Relaxed structures: Sn5Ge3O8

Hydrostatic pressure was applied to Sn5Ge3O8. The atoms and the lattice relaxed at each pressure.

Sn5Ge3O8 (Cm), unstable to distortion according to a learned potential, relaxed in rev-vdW-DF2 (VASP) (doubtful: the cell's symmetry or starting geometry may have kept it from a lower structure):
{"group": "Cm", "cell": {"a": 4.951, "b": 4.633, "c": 23.332, "beta": 90.63}, "sites": [["Ge", "2a", 0.025, 0.5, 0.8618], ["Ge", "2a", 0.4525, 0, 0.615], ["Ge", "2a", 0.4766, 0, 0.1085], ["O", "2a", 0.0138, 0.5, 0.5324], ["O", "2a", 0.0378, 0.5, 0.0258], ["O", "2a", 0.0697, 0, 0.5953], ["O", "2a", 0.094, 0, 0.0888], ["O", "2a", 0.4055, 0.5, 0.8421], ["O", "2a", 0.4551, 0, 0.7791], ["O", "2a", 0.4621, 0.5, 0.3375], ["O", "2a", 0.4914, 0, 0.2725], ["Sn", "2a", 0.0335, 0.5, 0.3639], ["Sn", "2a", 0.071, 0, 0.5033], ["Sn", "2a", 0.0943, 0, 0.9968], ["Sn", "2a", 0.3953, 0.5, 0.7501], ["Sn", "2a", 0.4224, 0.5, 0.244]]}

Sn5Ge3O8 (Cm), unstable to distortion according to a learned potential, relaxed in LDA (SIESTA):
{"group": "Cm", "cell": {"a": 4.756, "b": 4.597, "c": 22.635, "beta": 90.43}, "sites": [["Ge", "2a", 0.4774, 0, 0.6175], ["Ge", "2a", 0.4974, 0, 0.1097], ["Ge", "2a", 0.4978, 0, 0.8636], ["O", "2a", 0.0534, 0.5, 0.5327], ["O", "2a", 0.0738, 0.5, 0.0249], ["O", "2a", 0.0764, 0, 0.5969], ["O", "2a", 0.0972, 0, 0.0891], ["O", "2a", 0.397, 0.5, 0.8429], ["O", "2a", 0.4157, 0, 0.7787], ["O", "2a", 0.4755, 0.5, 0.3378], ["O", "2a", 0.4833, 0, 0.2704], ["Sn", "2a", 0.0058, 0, 0.5027], ["Sn", "2a", 0.0067, 0.5, 0.3648], ["Sn", "2a", 0.0267, 0, 0.9949], ["Sn", "2a", 0.4554, 0.5, 0.2414], ["Sn", "2a", 0.4603, 0.5, 0.7488]]}

Sn5Ge3O8 (Cm), at 0.5 GPa, relaxed in rev-vdW-DF2 (VASP) (doubtful: the cell's symmetry or starting geometry may have kept it from a lower structure):
{"group": "Cm", "cell": {"a": 4.893, "b": 4.638, "c": 23.098, "beta": 90.55}, "sites": [["Ge", "2a", 0.0219, 0.5, 0.8623], ["Ge", "2a", 0.4529, 0, 0.6156], ["Ge", "2a", 0.4779, 0, 0.1089], ["O", "2a", 0.0166, 0.5, 0.5323], ["O", "2a", 0.0414, 0.5, 0.0256], ["O", "2a", 0.066, 0, 0.5957], ["O", "2a", 0.0911, 0, 0.0891], ["O", "2a", 0.4069, 0.5, 0.8424], ["O", "2a", 0.4508, 0, 0.7789], ["O", "2a", 0.4676, 0.5, 0.3378], ["O", "2a", 0.4923, 0, 0.2722], ["Sn", "2a", 0.0323, 0.5, 0.3645], ["Sn", "2a", 0.0626, 0, 0.5027], ["Sn", "2a", 0.0858, 0, 0.9962], ["Sn", "2a", 0.4034, 0.5, 0.7495], ["Sn", "2a", 0.4303, 0.5, 0.2433]]}

Sn5Ge3O8 (Cm), at 0.5 GPa, relaxed in LDA (SIESTA):
{"group": "Cm", "cell": {"a": 4.743, "b": 4.588, "c": 22.474, "beta": 90.48}, "sites": [["Ge", "2a", 0.4768, 0, 0.6179], ["Ge", "2a", 0.4975, 0, 0.864], ["Ge", "2a", 0.4984, 0, 0.11], ["O", "2a", 0.0517, 0.5, 0.5325], ["O", "2a", 0.0737, 0.5, 0.0246], ["O", "2a", 0.0745, 0, 0.5971], ["O", "2a", 0.097, 0, 0.0893], ["O", "2a", 0.3978, 0.5, 0.8433], ["O", "2a", 0.4159, 0, 0.7786], ["O", "2a", 0.4788, 0.5, 0.3381], ["O", "2a", 0.4857, 0, 0.2703], ["Sn", "2a", 0.0051, 0, 0.5022], ["Sn", "2a", 0.0054, 0.5, 0.3654], ["Sn", "2a", 0.0283, 0, 0.9944], ["Sn", "2a", 0.4548, 0.5, 0.2409], ["Sn", "2a", 0.4589, 0.5, 0.7483]]}

Sn5Ge3O8 (Cm), at 1 GPa, relaxed in rev-vdW-DF2 (VASP):
{"group": "Cm", "cell": {"a": 4.892, "b": 4.665, "c": 22.776, "beta": 90.16}, "sites": [["Ge", "2a", 0.4858, 0, 0.6164], ["Ge", "2a", 0.4898, 0, 0.109], ["Ge", "2a", 0.4904, 0, 0.8627], ["O", "2a", 0.0785, 0.5, 0.5333], ["O", "2a", 0.0829, 0.5, 0.0258], ["O", "2a", 0.104, 0, 0.5955], ["O", "2a", 0.1088, 0, 0.0881], ["O", "2a", 0.3715, 0.5, 0.8418], ["O", "2a", 0.3959, 0, 0.7795], ["O", "2a", 0.4629, 0.5, 0.3378], ["O", "2a", 0.4891, 0, 0.2712], ["Sn", "2a", 0.0087, 0, 0.5033], ["Sn", "2a", 0.0136, 0, 0.9959], ["Sn", "2a", 0.0242, 0.5, 0.3647], ["Sn", "2a", 0.4296, 0.5, 0.2424], ["Sn", "2a", 0.4644, 0.5, 0.7496]]}

Sn5Ge3O8 (Cm), at 1 GPa, relaxed in LDA (SIESTA):
{"group": "Cm", "cell": {"a": 4.73, "b": 4.58, "c": 22.335, "beta": 90.5}, "sites": [["Ge", "2a", 0.4781, 0, 0.6183], ["Ge", "2a", 0.4969, 0, 0.8644], ["Ge", "2a", 0.4987, 0, 0.1104], ["O", "2a", 0.0521, 0.5, 0.5324], ["O", "2a", 0.0729, 0.5, 0.0245], ["O", "2a", 0.0747, 0, 0.5974], ["O", "2a", 0.0961, 0, 0.0895], ["O", "2a", 0.3983, 0.5, 0.8435], ["O", "2a", 0.416, 0, 0.7784], ["O", "2a", 0.4772, 0.5, 0.3383], ["O", "2a", 0.483, 0, 0.2702], ["Sn", "2a", 0.0048, 0.5, 0.3658], ["Sn", "2a", 0.0073, 0, 0.5017], ["Sn", "2a", 0.0294, 0, 0.9939], ["Sn", "2a", 0.457, 0.5, 0.7479], ["Sn", "2a", 0.4574, 0.5, 0.2405]]}

Sn5Ge3O8 (Cm), at 1.5 GPa, relaxed in rev-vdW-DF2 (VASP):
{"group": "Cm", "cell": {"a": 4.877, "b": 4.651, "c": 22.602, "beta": 90.16}, "sites": [["Ge", "2a", 0.4866, 0, 0.617], ["Ge", "2a", 0.4893, 0, 0.8632], ["Ge", "2a", 0.4904, 0, 0.1093], ["O", "2a", 0.0784, 0.5, 0.5332], ["O", "2a", 0.0826, 0.5, 0.0255], ["O", "2a", 0.1034, 0, 0.5959], ["O", "2a", 0.1081, 0, 0.0883], ["O", "2a", 0.3718, 0.5, 0.8421], ["O", "2a", 0.3957, 0, 0.7793], ["O", "2a", 0.4638, 0.5, 0.3381], ["O", "2a", 0.4886, 0, 0.271], ["Sn", "2a", 0.0099, 0, 0.5028], ["Sn", "2a", 0.0145, 0, 0.9952], ["Sn", "2a", 0.0233, 0.5, 0.3652], ["Sn", "2a", 0.4309, 0.5, 0.2418], ["Sn", "2a", 0.4628, 0.5, 0.7491]]}

Sn5Ge3O8 (Cm), at 1.5 GPa, relaxed in LDA (SIESTA):
{"group": "Cm", "cell": {"a": 4.717, "b": 4.572, "c": 22.213, "beta": 90.53}, "sites": [["Ge", "2a", 0.478, 0, 0.6186], ["Ge", "2a", 0.4973, 0, 0.8647], ["Ge", "2a", 0.4994, 0, 0.1107], ["O", "2a", 0.0511, 0.5, 0.5323], ["O", "2a", 0.0728, 0.5, 0.0243], ["O", "2a", 0.0734, 0, 0.5976], ["O", "2a", 0.0956, 0, 0.0897], ["O", "2a", 0.3997, 0.5, 0.8437], ["O", "2a", 0.4168, 0, 0.7783], ["O", "2a", 0.4774, 0.5, 0.3385], ["O", "2a", 0.4824, 0, 0.27], ["Sn", "2a", 0.0047, 0.5, 0.3661], ["Sn", "2a", 0.0073, 0, 0.5014], ["Sn", "2a", 0.0307, 0, 0.9935], ["Sn", "2a", 0.4565, 0.5, 0.7474], ["Sn", "2a", 0.4568, 0.5, 0.2401]]}
